Relaxed structures: MgZn2O3

In MgZn2O3, a fraction x of the Mg atoms was replaced by Cd. Every composition used one cell of 12 atoms with 2 of these sites, and the atoms and the lattice relaxed.

CdZn2O3 (R3), relaxed in PBEsol (GPAW):
{"group": "R3", "cell": {"a": 5.785, "c": 16.245}, "sites": [["Cd", "3a", 0, 0, 0.1575], ["Cd", "3a", 0, 0, 0.8408], ["O", "3a", 0, 0, 0.0235], ["O", "3a", 0, 0, 0.3751], ["O", "3a", 0, 0, 0.7051], ["O", "9b", 0.0317, 0.6793, 0.213], ["Zn", "3a", 0, 0, 0.4985], ["Zn", "9b", 0.0117, 0.6772, 0.3333]]}
